Relaxed structures: FeCoPdNi

Superlattices of FeCoPdNi and MnCoPdNi were built with (001) interfaces. Each has n planes of Fe and then n of Mn, and n was varied. Indices refer to the conventional cell of the ordered crystal (Pmmm). On the tetragonal axes of the simpler crystal in which Fe and Co aren't told apart, (001) is of the type {001}. Each stands free: its atoms and lattice relaxed, so the two kinds of layer share one in-plane lattice. The two pure crystals are given unstrained, in the same structure.

MnFeCo2Pd2Ni2 (Pmmm), 1 + 1 superlattice, spin-polarized, relaxed in PBE (SIESTA):
{"group": "Pmmm", "cell": {"a": 3.665, "b": 3.672, "c": 7.463}, "sites": [["Co", "1f", 0.5, 0.5, 0], ["Co", "1h", 0.5, 0.5, 0.5], ["Fe", "1c", 0, 0, 0.5], ["Mn", "1a", 0, 0, 0], ["Ni", "2s", 0.5, 0, 0.2549], ["Pd", "2r", 0, 0.5, 0.2529]]}

MnFeCo2Pd2Ni2 (Pmmm), 2 + 2 superlattice, spin-polarized, relaxed in PBEsol (VASP):
{"group": "Pmmm", "cell": {"a": 3.584, "b": 3.59, "c": 14.754}, "sites": [["Co", "2t", 0.5, 0.5, 0.1258], ["Co", "2t", 0.5, 0.5, 0.3757], ["Fe", "2q", 0, 0, 0.3752], ["Mn", "2q", 0, 0, 0.125], ["Ni", "1b", 0.5, 0, 0], ["Ni", "1d", 0.5, 0, 0.5], ["Ni", "2s", 0.5, 0, 0.2529], ["Pd", "1e", 0, 0.5, 0], ["Pd", "1g", 0, 0.5, 0.5], ["Pd", "2r", 0, 0.5, 0.2514]]}

MnCoPdNi (Pmmm), spin-polarized, relaxed in PBEsol (VASP):
{"group": "Pmmm", "cell": {"a": 3.602, "b": 3.616, "c": 3.675}, "sites": [["Co", "1f", 0.5, 0.5, 0], ["Mn", "1a", 0, 0, 0], ["Ni", "1g", 0, 0.5, 0.5], ["Pd", "1d", 0.5, 0, 0.5]]}
